Relaxed structures: Ge2RhVTe6

In a sheet of Ge2RhVTe6, a fraction x of the Ge atoms was replaced by Sn. Every composition used one cell of 10 atoms with 2 of these sites, and the atoms and the in-plane lattice relaxed.

A sheet of Ge2RhVTe6, spin-polarized, relaxed in PBE (Quantum ESPRESSO):
10
Lattice="6.8821 0 0 -3.4411 5.9601 0 0 0 16.3173" pbc="T T F"
Te -1.248 2.267 6.451
Te 2.102 3.746 6.451
Te -0.854 5.907 6.451
Ge 0 0 6.954
V 3.441 1.987 8.164
Rh 0 3.973 8.164
Ge 0 0 9.374
Te 1.248 2.267 9.877
Te -2.102 3.746 9.877
Te 0.854 5.907 9.877

A sheet of SnGeRhVTe6, spin-polarized, relaxed in PBE (Quantum ESPRESSO):
10
Lattice="6.971 0 0 -3.4855 6.037 0 0 0 16.5018" pbc="T T F"
Te -1.222 2.269 6.512
Te 2.131 3.844 6.512
Te -0.909 5.961 6.512
Ge 0 0 7.105
V 3.485 2.012 8.134
Rh 0 4.025 8.218
Sn 0 0 9.717
Te 1.387 2.455 9.934
Te -2.053 3.608 9.934
Te 0.666 6.011 9.934

A sheet of Sn2RhVTe6, spin-polarized, relaxed in PBE (Quantum ESPRESSO):
10
Lattice="7.0511 0 0 -3.5256 6.1064 0 0 0 16.5508" pbc="T T F"
Te -1.361 2.461 6.55
Te 2.075 3.697 6.55
Te -0.713 6.055 6.55
Sn 0 0 6.885
V 3.526 2.035 8.275
Rh 0 4.071 8.275
Sn 0 0 9.666
Te 1.361 2.461 10.001
Te -2.075 3.697 10.001
Te 0.713 6.055 10.001
